Relaxed structures: Sb3GaSe2S2Te2

In Sb3GaSe2S2Te2, every Ga atom was replaced by Al, Sc or In. Each began in the structure of Sb3GaSe2S2Te2, and the atoms and the lattice relaxed within its symmetry.

Sb3GaSe2S2Te2 (Cm), relaxed in r2SCAN+D3(BJ):
{"group": "Cm", "cell": {"a": 19.791, "b": 4.007, "c": 6.97, "beta": 92.26}, "sites": [["Ga", "2a", 0.3858, 0, 0.7317], ["S", "2a", 0.0184, 0, 0.0424], ["S", "2a", 0.3346, 0.5, 0.6218], ["Sb", "2a", 0.0981, 0.5, 0.216], ["Sb", "2a", 0.1003, 0, 0.7136], ["Sb", "2a", 0.4233, 0.5, 0.2765], ["Se", "2a", 0.355, 0, 0.0696], ["Se", "2a", 0.4916, 0, 0.5529], ["Te", "2a", 0.1879, 0.5, 0.9045], ["Te", "2a", 0.1924, 0, 0.4001]]}

Sb3AlSe2S2Te2 (Cm), relaxed in rVV10:
{"group": "Cm", "cell": {"a": 19.734, "b": 4.081, "c": 7.136, "beta": 92.39}, "sites": [["Al", "2a", 0.3852, 0, 0.7357], ["S", "2a", 0.0168, 0, 0.0413], ["S", "2a", 0.336, 0.5, 0.633], ["Sb", "2a", 0.0995, 0.5, 0.2117], ["Sb", "2a", 0.1019, 0, 0.7108], ["Sb", "2a", 0.4207, 0.5, 0.2737], ["Se", "2a", 0.3506, 0, 0.0673], ["Se", "2a", 0.4904, 0, 0.5536], ["Te", "2a", 0.1914, 0.5, 0.903], ["Te", "2a", 0.1949, 0, 0.399]]}

Sb3ScSe2S2Te2 (Cm), relaxed in rVV10:
{"group": "Cm", "cell": {"a": 19.53, "b": 4.065, "c": 7.136, "beta": 96.46}, "sites": [["S", "2a", 0.3492, 0.5, 0.6251], ["S", "2a", 0.4924, 0.5, 0.9741], ["Sb", "2a", 0.0955, 0, 0.7092], ["Sb", "2a", 0.1042, 0.5, 0.1988], ["Sb", "2a", 0.4068, 0.5, 0.3068], ["Sc", "2a", 0.4167, 0, 0.8013], ["Se", "2a", 0.0019, 0.5, 0.5155], ["Se", "2a", 0.3343, 0, 0.0985], ["Te", "2a", 0.1918, 0, 0.4047], ["Te", "2a", 0.1946, 0.5, 0.8951]]}

Sb3InSe2S2Te2 (Cm), relaxed in rVV10:
{"group": "Cm", "cell": {"a": 19.407, "b": 4.137, "c": 7.15, "beta": 96.64}, "sites": [["In", "2a", 0.0864, 0.5, 0.1927], ["S", "2a", 0.0009, 0, 0.0185], ["S", "2a", 0.1554, 0, 0.3832], ["Sb", "2a", 0.0913, 0, 0.6894], ["Sb", "2a", 0.3969, 0, 0.8024], ["Sb", "2a", 0.4036, 0.5, 0.2912], ["Se", "2a", 0.1681, 0.5, 0.8956], ["Se", "2a", 0.497, 0, 0.4895], ["Te", "2a", 0.3054, 0, 0.1069], ["Te", "2a", 0.3077, 0.5, 0.6014]]}

Sb3InSe2S2Te2 (Cm), held on the lattice of Sb3GaSe2S2Te2, relaxed in r2SCAN+D3(BJ):
{"group": "Cm", "cell": {"a": 19.788, "b": 4.006, "c": 6.972, "beta": 92.25}, "sites": [["In", "2a", 0.4172, 0, 0.8211], ["S", "2a", 0.3511, 0.5, 0.6448], ["S", "2a", 0.499, 0.5, 0.9833], ["Sb", "2a", 0.0927, 0, 0.6949], ["Sb", "2a", 0.0986, 0.5, 0.1802], ["Sb", "2a", 0.4127, 0.5, 0.3252], ["Se", "2a", 0.0039, 0.5, 0.5159], ["Se", "2a", 0.3398, 0, 0.1338], ["Te", "2a", 0.1839, 0, 0.3666], ["Te", "2a", 0.1884, 0.5, 0.8633]]}

Sb3InSe2S2Te2 (Cm), held on the lattice of Sb3GaSe2S2Te2, relaxed in rVV10:
{"group": "Cm", "cell": {"a": 19.657, "b": 4.101, "c": 7.128, "beta": 92.44}, "sites": [["In", "2a", 0.4139, 0, 0.8162], ["S", "2a", 0.0006, 0, 0.9893], ["S", "2a", 0.3464, 0.5, 0.6406], ["Sb", "2a", 0.0963, 0, 0.6979], ["Sb", "2a", 0.0997, 0.5, 0.1815], ["Sb", "2a", 0.4108, 0.5, 0.3214], ["Se", "2a", 0.0032, 0.5, 0.5165], ["Se", "2a", 0.3354, 0, 0.127], ["Te", "2a", 0.1879, 0, 0.3705], ["Te", "2a", 0.1931, 0.5, 0.8681]]}
